PbMoCSn (P3m1)

This crystal was built from GeSiCSn (P3m1; itself made from SiC by substitution) by replacing Ge by Pb, then replacing Si by Ti, then replacing Ti by Mo.

How was it computed?
PBE: plane-wave DFT (GPAW), gave the structure
PET-OMat-S: machine-learned potential, relaxed for itself
SCAN: meta-GGA DFT (VASP), at the PBE geometry
PBEsol: plane-wave DFT (VASP), relaxed for itself

Computing times, on virtual CPUs of a shared server
Method | k-points | One run
PBE (GPAW) | 12×12×4 | 90 s on 2 CPUs
PBEsol (VASP) | 12×12×4 | not given
SCAN (VASP) | 12×12×4 | not given
PET-OMat-S | n/a | under 1 s on 1 CPU
One run is the wall time to compute the 4-atom cell from scratch, at fixed geometry with those k-points, plus any analysis of its bands, orbitals and charges, which differs between methods.

A machine-learned potential finds that this structure, once disturbed, distorts and gains at least 160 meV per atom. The density of states is a broadened average over interpolated bands, and can be 20% or more from the value at the Fermi level itself. The formation energy's elemental references include diamond-cubic C. The Fermi velocity is from interpolated bands, which at times puts it 10 to 20% too low.

What does the calculation predict?
Property | Method and value
Formation energy (eV/atom) | PBE gives 0.881, PET-OMat-S gives 0.884, PBEsol gives 0.916
Volume per atom (Å³) | PBE gives 21.36, PET-OMat-S gives 21.61, PBEsol gives 20.37
Density of states at E_F (states/eV per atom) | PBE gives 0.68, SCAN gives 0.60, PBEsol gives 0.64
Mean Fermi velocity (10⁵ m/s) | PBE gives 4.5, SCAN gives 4.9, PBEsol gives 4.6

It has no band gap in PBE, and the states at the Fermi level are mainly Mo d.

What is known of its stability?
At 0 K, PET-OMat-S finds almost no stiffness against one strain. In PBE it is unstable against its elements.

Where are the atoms?
The crystal is trigonal (P3m1). Its primitive cell in extended XYZ format, in Å:
4
Lattice="3.346 0 0 -1.673 2.8977 0 0 0 8.8111" pbc="T T T"
C 0 1.932 7.329
Mo 0 1.932 5.461
Pb 1.673 0.966 3.024
Sn 1.673 0.966 8.416